Relaxed structures: InGa2Al5As8

In InGa2Al5As8, one Al atom in 10 (site 1 of 5) was replaced by B, Zn or Tl. All runs used one cell of 32 atoms, in which the atoms and the lattice relaxed.

InGa2Al5As8 (Cm), relaxed in r2SCAN:
{"group": "Cm", "cell": {"a": 26.539, "b": 4.05, "c": 7.023, "beta": 95.11}, "sites": [["Al", "2a", 0.2509, 0, 0.7531], ["Al", "2a", 0.2528, 0.5, 0.2476], ["Al", "2a", 0.3734, 0.5, 0.6245], ["Al", "2a", 0.4977, 0, 0.5028], ["Al", "2a", 0.4995, 0.5, 0.9973], ["As", "2a", 0.0254, 0, 0.3424], ["As", "2a", 0.0313, 0.5, 0.844], ["As", "2a", 0.158, 0, 0.7338], ["As", "2a", 0.1604, 0.5, 0.2052], ["As", "2a", 0.2802, 0.5, 0.5936], ["As", "2a", 0.2835, 0, 0.0936], ["As", "2a", 0.4046, 0, 0.4711], ["As", "2a", 0.4063, 0.5, 0.9654], ["Ga", "2a", 0.1251, 0.5, 0.8753], ["Ga", "2a", 0.3764, 0, 0.1249], ["In", "2a", 0.1244, 0, 0.3756]]}

InGa2Al5As8 (Cm), relaxed in PBEsol:
{"group": "Cm", "cell": {"a": 26.492, "b": 4.046, "c": 7.016, "beta": 95.11}, "sites": [["Al", "2a", 0.2509, 0, 0.7533], ["Al", "2a", 0.2528, 0.5, 0.2475], ["Al", "2a", 0.3734, 0.5, 0.6244], ["Al", "2a", 0.4977, 0, 0.503], ["Al", "2a", 0.4995, 0.5, 0.9971], ["As", "2a", 0.0255, 0, 0.3425], ["As", "2a", 0.0314, 0.5, 0.844], ["As", "2a", 0.1578, 0, 0.7339], ["As", "2a", 0.1603, 0.5, 0.2052], ["As", "2a", 0.28, 0.5, 0.5935], ["As", "2a", 0.2836, 0, 0.0937], ["As", "2a", 0.4045, 0, 0.4708], ["As", "2a", 0.4063, 0.5, 0.9655], ["Ga", "2a", 0.125, 0.5, 0.875], ["Ga", "2a", 0.3766, 0, 0.1249], ["In", "2a", 0.1244, 0, 0.3757]]}

InGa2Al5As8 (Cm), relaxed in r2SCAN+D3(BJ)-ATM:
{"group": "Cm", "cell": {"a": 26.441, "b": 4.035, "c": 6.998, "beta": 95.11}, "sites": [["Al", "2a", 0.251, 0, 0.7532], ["Al", "2a", 0.2529, 0.5, 0.2475], ["Al", "2a", 0.3734, 0.5, 0.6244], ["Al", "2a", 0.4977, 0, 0.5029], ["Al", "2a", 0.4995, 0.5, 0.9972], ["As", "2a", 0.0254, 0, 0.3424], ["As", "2a", 0.0314, 0.5, 0.844], ["As", "2a", 0.158, 0, 0.734], ["As", "2a", 0.1605, 0.5, 0.2052], ["As", "2a", 0.2802, 0.5, 0.5936], ["As", "2a", 0.2836, 0, 0.0936], ["As", "2a", 0.4046, 0, 0.4711], ["As", "2a", 0.4064, 0.5, 0.9653], ["Ga", "2a", 0.125, 0.5, 0.8752], ["Ga", "2a", 0.3766, 0, 0.1249], ["In", "2a", 0.1244, 0, 0.3756]]}

B substituting for Al (site 1 of 5) in InGa2Al5As8 (Cm), 1 in 10, relaxed in r2SCAN:
32
Lattice="-0.6084 -4.0143 6.9317 0.6083 -4.0138 -6.9314 13.1378 2.0073 0.005" pbc="T T T"
Al 7.112 -2.01 -5.216
As 1.008 -4.015 -4.788
In 3.592 -4.021 -4.367
As 10.958 -4.007 -3.665
Al 13.381 -4.016 -3.457
As 7.576 -2.021 -2.807
Al 10.02 -2.014 -2.598
As 4.168 -4.017 -1.839
Al 6.655 -4.021 -1.705
Al 6.75 0.006 -1.7
As 0.797 -6.206 -0.988
As 0.806 -1.823 -0.985
Ga 3.268 -6.066 -0.835
Ga 3.287 -1.96 -0.828
As 10.965 -6.022 -0.222
As 10.703 -2.008 -0.243
Al 13.123 -2.007 -0.008
As 7.432 -4.034 0.631
As 7.462 0.022 0.645
Ga 9.884 -4.047 0.845
Ga 9.902 0.032 0.855
As 4.098 -6.028 1.423
As 4.15 -1.998 1.429
Al 6.573 -2.003 1.726
As 0.479 -4.013 2.371
In 3.07 -4.005 2.608
As 10.334 -4.022 3.263
Al 12.768 -4.011 3.474
As 7.034 -1.994 4.151
Al 9.495 -2.002 4.366
As 3.704 -4.009 5.103
B 12.485 -2.007 6.917

B substituting for Al (site 1 of 5) in InGa2Al5As8 (Cm), 1 in 10, relaxed in PBEsol:
32
Lattice="-0.6063 -4.009 6.9204 0.606 -4.0081 -6.9199 13.1076 2.0047 0.0065" pbc="T T T"
Al 7.097 -2.007 -5.208
As 1.004 -4.009 -4.797
In 3.583 -4.017 -4.362
As 10.933 -4.001 -3.66
Al 13.356 -4.007 -3.447
As 7.547 -2.022 -2.799
Al 9.989 -2.012 -2.593
As 4.133 -4.012 -1.834
Al 6.62 -4.017 -1.698
Al 6.734 0.007 -1.695
As 0.786 -6.212 -0.979
As 0.796 -1.805 -0.976
Ga 3.247 -6.062 -0.833
Ga 3.269 -1.953 -0.824
As 10.956 -6.014 -0.22
As 10.68 -2.005 -0.242
Al 13.1 -2.004 -0.011
As 7.422 -4.031 0.628
As 7.456 0.024 0.644
Ga 9.871 -4.046 0.84
Ga 9.892 0.036 0.852
As 4.087 -6.02 1.42
As 4.147 -1.994 1.426
Al 6.571 -2 1.724
As 0.483 -4.008 2.367
In 3.068 -3.998 2.605
As 10.306 -4.018 3.256
Al 12.742 -4.009 3.473
As 7.015 -1.987 4.149
Al 9.475 -1.998 4.365
As 3.692 -4.003 5.097
B 12.463 -2.005 6.907

B substituting for Al (site 1 of 5) in InGa2Al5As8 (Cm), 1 in 10, relaxed in r2SCAN+D3(BJ)-ATM:
32
Lattice="-0.6061 -3.9996 6.9063 0.6059 -3.9991 -6.906 13.0902 1.9999 0.0053" pbc="T T T"
Al 7.087 -2.002 -5.197
As 1.003 -4 -4.771
In 3.578 -4.007 -4.35
As 10.918 -3.992 -3.651
Al 13.334 -4 -3.443
As 7.546 -2.014 -2.796
Al 9.981 -2.006 -2.588
As 4.15 -4.002 -1.831
Al 6.627 -4.006 -1.698
Al 6.726 0.006 -1.693
As 0.794 -6.183 -0.985
As 0.803 -1.816 -0.982
Ga 3.254 -6.044 -0.833
Ga 3.273 -1.952 -0.824
As 10.925 -6 -0.222
As 10.665 -2.001 -0.243
Al 13.077 -2 -0.01
As 7.407 -4.02 0.628
As 7.437 0.022 0.643
Ga 9.85 -4.033 0.842
Ga 9.869 0.033 0.852
As 4.085 -6.006 1.417
As 4.138 -1.99 1.424
Al 6.552 -1.996 1.72
As 0.475 -3.998 2.362
In 3.058 -3.99 2.599
As 10.295 -4.007 3.251
Al 12.722 -3.998 3.463
As 7.007 -1.986 4.137
Al 9.459 -1.994 4.351
As 3.691 -3.994 5.086
B 12.44 -2 6.892

Zn substituting for Al (site 1 of 5) in InGa2Al5As8 (Cm), 1 in 10, relaxed in r2SCAN:
32
Lattice="-0.6279 -4.0289 6.9887 0.6265 -4.0347 -6.9921 13.3096 2.0181 -0.0146" pbc="T T T"
Al 7.204 -2.018 -5.266
As 1.078 -4.033 -4.618
In 3.645 -4.032 -4.36
As 11.11 -4.035 -3.712
Al 13.569 -4.012 -3.477
Al 13.571 -0.02 -3.475
As 7.731 -2.013 -2.85
Al 10.194 -2.014 -2.633
As 4.401 -4.03 -1.868
Al 6.854 -4.031 -1.733
Al 6.837 0 -1.731
As 0.936 -6.056 -1.09
As 0.933 -2.007 -1.089
Ga 3.368 -6.039 -0.892
Ga 3.365 -2.026 -0.892
As 10.849 -6.046 -0.255
As 10.847 -2.014 -0.248
Al 0.002 -4.032 -0.037
As 7.492 -4.025 0.648
As 7.49 -0.003 0.647
Ga 9.948 -4.049 0.857
Ga 9.947 0.02 0.857
As 4.145 -6.051 1.421
As 4.136 -2.009 1.42
Al 6.565 -2.014 1.724
As 0.453 -4.031 2.391
In 3.045 -4.032 2.623
As 10.485 -4.024 3.279
As 7.091 -2.015 4.135
Al 9.551 -2.014 4.374
As 3.749 -4.03 5.125
Zn 12.654 -2.012 6.94

Zn substituting for Al (site 1 of 5) in InGa2Al5As8 (Cm), 1 in 10, relaxed in PBEsol:
32
Lattice="-0.626 -4.0239 6.9781 0.6247 -4.028 -6.9805 13.2854 2.0151 -0.0135" pbc="T T T"
Al 7.19 -2.015 -5.258
As 1.076 -4.026 -4.625
In 3.636 -4.026 -4.348
As 11.091 -4.03 -3.707
Al 13.549 -4.002 -3.467
Al 13.55 -0.023 -3.466
As 7.714 -2.009 -2.845
Al 10.175 -2.011 -2.628
As 4.388 -4.025 -1.861
Al 6.84 -4.025 -1.727
Al 6.822 0 -1.726
As 0.929 -6.057 -1.082
As 0.926 -1.994 -1.081
Ga 3.356 -6.03 -0.891
Ga 3.352 -2.023 -0.891
As 10.841 -6.037 -0.251
As 10.828 -2.011 -0.245
Al 0.006 -4.026 -0.042
As 7.485 -4.02 0.65
As 7.483 -0.003 0.647
Ga 9.936 -4.044 0.856
Ga 9.935 0.021 0.855
As 4.133 -6.044 1.42
As 4.124 -2.005 1.419
Al 6.552 -2.011 1.721
As 0.453 -4.025 2.387
In 3.038 -4.026 2.621
As 10.469 -4.018 3.273
As 7.076 -2.013 4.129
Al 9.533 -2.012 4.37
As 3.738 -4.025 5.12
Zn 12.635 -2.009 6.927

Zn substituting for Al (site 1 of 5) in InGa2Al5As8 (Cm), 1 in 10, relaxed in r2SCAN+D3(BJ)-ATM:
32
Lattice="-0.6245 -4.0167 6.9617 0.6237 -4.0184 -6.9628 13.2612 2.0101 -0.0136" pbc="T T T"
Al 7.179 -2.01 -5.244
As 1.072 -4.018 -4.6
In 3.63 -4.017 -4.341
As 11.069 -4.021 -3.694
Al 13.519 -3.998 -3.459
Al 13.52 -0.018 -3.459
As 7.701 -2.005 -2.837
Al 10.155 -2.007 -2.621
As 4.385 -4.016 -1.858
Al 6.83 -4.017 -1.724
Al 6.812 0 -1.723
As 0.932 -6.036 -1.082
As 0.929 -1.999 -1.082
Ga 3.355 -6.017 -0.887
Ga 3.351 -2.018 -0.888
As 10.811 -6.025 -0.251
As 10.808 -2.008 -0.246
Al 0.002 -4.018 -0.037
As 7.467 -4.012 0.648
As 7.465 -0.004 0.645
Ga 9.914 -4.035 0.856
Ga 9.913 0.019 0.854
As 4.131 -6.031 1.417
As 4.123 -2.002 1.415
Al 6.543 -2.007 1.718
As 0.45 -4.017 2.383
In 3.033 -4.018 2.614
As 10.447 -4.012 3.269
As 7.065 -2.01 4.12
Al 9.516 -2.008 4.358
As 3.737 -4.017 5.107
Zn 12.609 -2.006 6.913

Tl substituting for Al (site 1 of 5) in InGa2Al5As8 (Cm), 1 in 10, relaxed in r2SCAN:
32
Lattice="-0.6286 -4.0726 7.0353 0.6285 -4.0725 -7.0352 13.3512 2.0364 -0.0144" pbc="T T T"
Al 7.22 -2.035 -5.295
As 1.139 -4.072 -4.495
In 3.745 -4.067 -4.376
As 11.136 -4.076 -3.726
Al 13.602 -4.075 -3.515
As 7.758 -2.03 -2.868
Al 10.219 -2.034 -2.65
As 4.46 -4.07 -1.876
Al 6.901 -4.07 -1.743
Al 6.856 -0.003 -1.747
As 1.021 -5.985 -1.166
As 1.014 -2.16 -1.17
Ga 3.473 -6.09 -0.89
Ga 3.46 -2.055 -0.895
As 10.677 -6.109 -0.258
As 10.872 -2.036 -0.249
Al 13.341 -2.037 -0.03
As 7.486 -4.058 0.664
As 7.472 -0.014 0.658
Ga 9.933 -4.049 0.888
Ga 9.925 -0.023 0.883
As 4.157 -6.106 1.443
As 4.122 -2.039 1.439
Al 6.544 -2.038 1.734
As 0.461 -4.073 2.409
In 3.076 -4.077 2.638
As 10.513 -4.069 3.311
Al 12.973 -4.07 3.519
As 7.091 -2.042 4.15
Al 9.545 -2.039 4.362
As 3.763 -4.075 5.151
Tl 12.699 -2.036 6.975

Tl substituting for Al (site 1 of 5) in InGa2Al5As8 (Cm), 1 in 10, relaxed in PBEsol:
32
Lattice="-0.6267 -4.0678 7.0258 0.6265 -4.0676 -7.0257 13.3257 2.0341 -0.013" pbc="T T T"
Al 7.207 -2.032 -5.288
As 1.14 -4.067 -4.496
In 3.739 -4.061 -4.365
As 11.113 -4.071 -3.722
Al 13.577 -4.07 -3.509
As 7.74 -2.027 -2.863
Al 10.198 -2.031 -2.645
As 4.449 -4.065 -1.87
Al 6.891 -4.065 -1.738
Al 6.842 -0.003 -1.742
As 1.02 -5.98 -1.164
As 1.011 -2.156 -1.167
Ga 3.465 -6.084 -0.888
Ga 3.451 -2.052 -0.894
As 10.658 -6.101 -0.255
As 10.85 -2.034 -0.246
Al 13.316 -2.035 -0.029
As 7.475 -4.053 0.666
As 7.461 -0.014 0.658
Ga 9.918 -4.044 0.889
Ga 9.91 -0.024 0.883
As 4.146 -6.099 1.443
As 4.107 -2.035 1.438
Al 6.529 -2.035 1.731
As 0.464 -4.069 2.406
In 3.072 -4.073 2.636
As 10.493 -4.064 3.305
Al 12.949 -4.065 3.515
As 7.074 -2.041 4.144
Al 9.527 -2.037 4.356
As 3.753 -4.07 5.145
Tl 12.675 -2.033 6.963

Tl substituting for Al (site 1 of 5) in InGa2Al5As8 (Cm), 1 in 10, relaxed in r2SCAN+D3(BJ)-ATM:
32
Lattice="-0.6264 -4.0575 7.0093 0.6263 -4.0573 -7.0092 13.3016 2.0288 -0.0146" pbc="T T T"
Al 7.195 -2.027 -5.276
As 1.134 -4.056 -4.48
In 3.73 -4.051 -4.359
As 11.094 -4.061 -3.712
Al 13.551 -4.06 -3.502
As 7.729 -2.023 -2.857
Al 10.18 -2.026 -2.64
As 4.444 -4.054 -1.868
Al 6.877 -4.055 -1.736
Al 6.831 -0.003 -1.74
As 1.019 -5.963 -1.162
As 1.011 -2.153 -1.166
Ga 3.46 -6.068 -0.887
Ga 3.447 -2.047 -0.892
As 10.636 -6.086 -0.257
As 10.832 -2.029 -0.248
Al 13.292 -2.029 -0.03
As 7.46 -4.043 0.662
As 7.446 -0.014 0.655
Ga 9.898 -4.033 0.885
Ga 9.89 -0.024 0.88
As 4.143 -6.083 1.438
As 4.106 -2.031 1.433
Al 6.52 -2.03 1.727
As 0.458 -4.058 2.4
In 3.064 -4.063 2.628
As 10.473 -4.054 3.299
Al 12.924 -4.054 3.505
As 7.063 -2.035 4.134
Al 9.509 -2.032 4.345
As 3.75 -4.06 5.132
Tl 12.651 -2.028 6.947
